Relaxed structures: Sr3Sn2O7

In Sr3Sn2O7, one Sn atom in 4 was replaced by Cu, Te or Au. All runs used one cell of 24 atoms, in which the atoms and the lattice relaxed.

Cu substituting for Sn in Sr3Sn2O7 (Cmcm), 1 in 4, spin-polarized, relaxed in r2SCAN:
24
Lattice="0 0 5.6627 0.0008 -5.7363 0 10.166 2.8668 0" pbc="T T T"
O 2.185 -2.835 0.024
O 1.779 -0.023 0.025
O 7.97 -0.007 0.011
Sr 3.715 -4.356 1.416
Sr 0.086 -4.315 1.416
O 0.091 -1.773 1.416
Sr 6.321 -1.494 1.416
Cu 1.988 -1.445 1.416
O 3.877 -1.216 1.416
Sn 8.191 1.435 1.416
O 6.148 1.704 1.416
O 8.433 -2.873 2.835
O 2.185 -2.835 2.808
O 1.779 -0.023 2.806
O 7.97 -0.007 2.82
O 4.018 -4.535 4.247
Sn 2.008 -4.292 4.247
O 0.01 -3.983 4.247
O 6.132 -1.688 4.247
Sr 0.107 -1.433 4.247
Sr 3.701 -1.37 4.247
Sn 8.16 -1.435 4.247
Sr 6.383 1.504 4.247
O 8.433 -2.873 5.659

Cu substituting for Sn in Sr3Sn2O7 (Cmcm), 1 in 4, spin-polarized, relaxed in PBEsol (doubtful):
24
Lattice="0 0 5.6444 0.002 -5.7526 0 10.0952 2.8728 0" pbc="T T T"
O 2.211 -2.839 0.022
O 1.747 -0.023 0.026
O 7.852 -0.011 0.016
Sr 3.696 -4.383 1.411
Sr 0.083 -4.337 1.411
O 6.093 -3.995 1.411
O 0.099 -1.833 1.411
Cu 1.98 -1.451 1.411
Sr 6.257 -1.507 1.411
O 3.853 -1.186 1.411
Sn 8.129 1.439 1.411
O 8.424 -2.887 2.828
O 2.211 -2.839 2.8
O 1.747 -0.023 2.797
O 7.852 -0.011 2.806
O 4.013 -4.592 4.233
Sn 2.004 -4.301 4.233
O 0.004 -3.937 4.233
O 6.073 -1.741 4.233
Sr 0.111 -1.431 4.233
Sr 3.679 -1.358 4.233
Sn 8.095 -1.441 4.233
Sr 6.339 1.52 4.233
O 8.424 -2.887 5.638

Cu substituting for Sn in Sr3Sn2O7 (Cmcm), 1 in 4, spin-polarized, relaxed in r2SCAN+D3(BJ):
24
Lattice="0 0 5.6427 0.0009 -5.7164 0 10.1334 2.8567 0" pbc="T T T"
O 2.175 -2.825 0.025
O 1.775 -0.024 0.026
O 7.947 -0.007 0.012
Sr 0.086 -4.298 1.411
Sr 3.704 -4.34 1.411
O 0.091 -1.762 1.411
Sr 6.297 -1.486 1.411
Cu 1.983 -1.44 1.411
O 3.869 -1.216 1.411
Sn 8.164 1.431 1.411
O 6.124 1.696 1.411
O 8.407 -2.863 2.825
O 2.175 -2.825 2.796
O 1.775 -0.024 2.795
O 7.947 -0.007 2.81
O 4.009 -4.517 4.232
Sn 2.003 -4.278 4.232
O 0.01 -3.972 4.232
O 6.107 -1.68 4.232
Sr 0.105 -1.428 4.232
Sr 3.69 -1.368 4.232
Sn 8.132 -1.43 4.232
Sr 6.362 1.497 4.232
O 8.407 -2.863 5.639

Te substituting for Sn in Sr3Sn2O7 (Cmcm), 1 in 4, relaxed in r2SCAN:
24
Lattice="0 0 5.7796 -0.0064 -5.8828 0 10.3469 2.9526 0" pbc="T T T"
O 8.586 -2.925 0.001
Sr 3.887 -4.493 1.445
O 6.249 -4.055 1.445
Sr 6.521 -1.566 1.445
Te 2.092 -1.491 1.445
Sr 10.292 -1.519 1.445
O 4.086 -1.128 1.445
O 10.202 1.002 1.445
Sn 8.252 1.445 1.445
O 2.428 -2.941 2.912
O 8.586 -2.925 2.889
O 7.961 -0.006 2.902
O 1.749 0.071 2.904
Sn 2.063 -4.386 4.335
O 6.265 -1.833 4.335
Sr 3.921 -1.371 4.335
Sn 8.286 -1.446 4.335
O 10.34 -1.008 4.335
O 4.103 1.094 4.335
Sr 10.296 1.541 4.335
Sr 6.477 1.558 4.335
O 2.428 -2.941 5.757
O 7.961 -0.006 5.767
O 1.749 0.071 5.765

Te substituting for Sn in Sr3Sn2O7 (Cmcm), 1 in 4, relaxed in PBEsol:
24
Lattice="0 0 5.7705 -0.004 -5.8855 0 10.2735 2.9499 0" pbc="T T T"
O 8.56 -2.929 0.003
Sr 3.867 -4.502 1.443
O 6.196 -4.027 1.443
Sr 6.47 -1.573 1.443
Te 2.074 -1.492 1.443
Sr 10.222 -1.534 1.443
O 4.08 -1.091 1.443
O 10.153 0.972 1.443
Sn 8.192 1.443 1.443
O 2.449 -2.948 2.905
O 8.56 -2.929 2.883
O 7.864 -0.006 2.896
O 1.696 0.061 2.896
Sn 2.052 -4.392 4.328
O 6.213 -1.869 4.328
Sr 3.9 -1.375 4.328
Sn 8.225 -1.447 4.328
O 10.266 -0.966 4.328
O 4.083 1.057 4.328
Sr 6.424 1.559 4.328
Sr 10.224 1.554 4.328
O 2.449 -2.948 5.751
O 7.864 -0.006 5.76
O 1.696 0.061 5.759

Te substituting for Sn in Sr3Sn2O7 (Cmcm), 1 in 4, relaxed in r2SCAN+D3(BJ):
24
Lattice="0 0 5.7574 -0.0055 -5.8668 0 10.3108 2.9429 0" pbc="T T T"
O 8.56 -2.919 0.001
Sr 3.875 -4.482 1.439
O 6.224 -4.044 1.439
Sr 6.496 -1.561 1.439
Te 2.082 -1.487 1.439
Sr 10.258 -1.514 1.439
O 4.08 -1.124 1.439
O 10.172 0.997 1.439
Sn 8.224 1.442 1.439
O 2.418 -2.935 2.901
O 8.56 -2.919 2.877
O 7.935 -0.006 2.89
O 1.736 0.069 2.893
Sn 2.055 -4.375 4.318
O 6.242 -1.829 4.318
Sr 3.908 -1.369 4.318
Sn 8.259 -1.444 4.318
O 10.304 -1.004 4.318
O 4.092 1.089 4.318
Sr 10.261 1.534 4.318
Sr 6.454 1.552 4.318
O 2.418 -2.935 5.735
O 7.935 -0.006 5.746
O 1.736 0.069 5.743

Au substituting for Sn in Sr3Sn2O7 (Cmcm), 1 in 4, spin-polarized, relaxed in r2SCAN:
24
Lattice="0 0 5.7382 0.0125 -5.8548 0 10.1704 2.9056 0" pbc="T T T"
O 8.468 -2.945 0.002
O 7.924 -0.012 0.009
Sr 3.773 -4.478 1.435
Sr 0.035 -4.416 1.435
O 6.16 -4.073 1.435
O 0.022 -1.908 1.435
Sr 6.375 -1.558 1.435
Au 2 -1.473 1.435
O 3.98 -1.158 1.435
Sn 8.158 1.448 1.435
O 2.314 -2.956 2.885
O 8.468 -2.945 2.867
O 1.681 0.03 2.885
O 7.924 -0.012 2.86
Sn 2.028 -4.385 4.304
O 6.164 -1.796 4.304
Sn 8.174 -1.466 4.304
Sr 0.031 -1.444 4.304
Sr 3.766 -1.391 4.304
O 10.171 -1.068 4.304
O 4.032 1.101 4.304
Sr 6.381 1.534 4.304
O 2.314 -2.956 5.722
O 1.681 0.03 5.723

Au substituting for Sn in Sr3Sn2O7 (Cmcm), 1 in 4, spin-polarized, relaxed in PBEsol:
24
Lattice="0 0 5.7203 0.011 -5.8613 0 10.1096 2.9113 0" pbc="T T T"
O 8.449 -2.948 0
O 7.822 -0.012 0.01
Sr 3.758 -4.49 1.43
Sr 0.026 -4.442 1.43
O 6.11 -4.038 1.43
O 0.027 -1.964 1.43
Sr 6.32 -1.564 1.43
Au 1.991 -1.478 1.43
O 3.96 -1.123 1.43
Sn 8.105 1.449 1.43
O 7.822 -0.012 2.85
O 2.361 -2.948 2.876
O 8.449 -2.948 2.86
O 1.637 0.021 2.876
Sn 2.022 -4.386 4.29
O 6.113 -1.833 4.29
Sn 8.117 -1.464 4.29
Sr 0.031 -1.429 4.29
Sr 3.749 -1.382 4.29
O 10.11 -1.016 4.29
O 4.022 1.072 4.29
Sr 6.339 1.548 4.29
O 2.361 -2.948 5.704
O 1.637 0.021 5.705

Au substituting for Sn in Sr3Sn2O7 (Cmcm), 1 in 4, spin-polarized, relaxed in r2SCAN+D3(BJ):
24
Lattice="0 0 5.7166 0.0125 -5.8383 0 10.1372 2.8973 0" pbc="T T T"
O 8.442 -2.936 0.002
O 7.898 -0.011 0.009
Sr 3.762 -4.467 1.429
Sr 0.035 -4.401 1.429
O 6.136 -4.061 1.429
O 0.022 -1.902 1.429
Sr 6.352 -1.552 1.429
Au 1.995 -1.469 1.429
O 3.972 -1.156 1.429
Sn 8.131 1.445 1.429
O 7.898 -0.011 2.85
O 2.307 -2.949 2.874
O 8.442 -2.936 2.856
O 1.673 0.03 2.873
Sn 2.022 -4.374 4.287
O 6.14 -1.791 4.287
Sn 8.147 -1.462 4.287
Sr 0.031 -1.441 4.287
Sr 3.754 -1.389 4.287
O 10.138 -1.063 4.287
O 4.023 1.096 4.287
Sr 6.36 1.529 4.287
O 2.307 -2.949 5.701
O 1.673 0.03 5.702
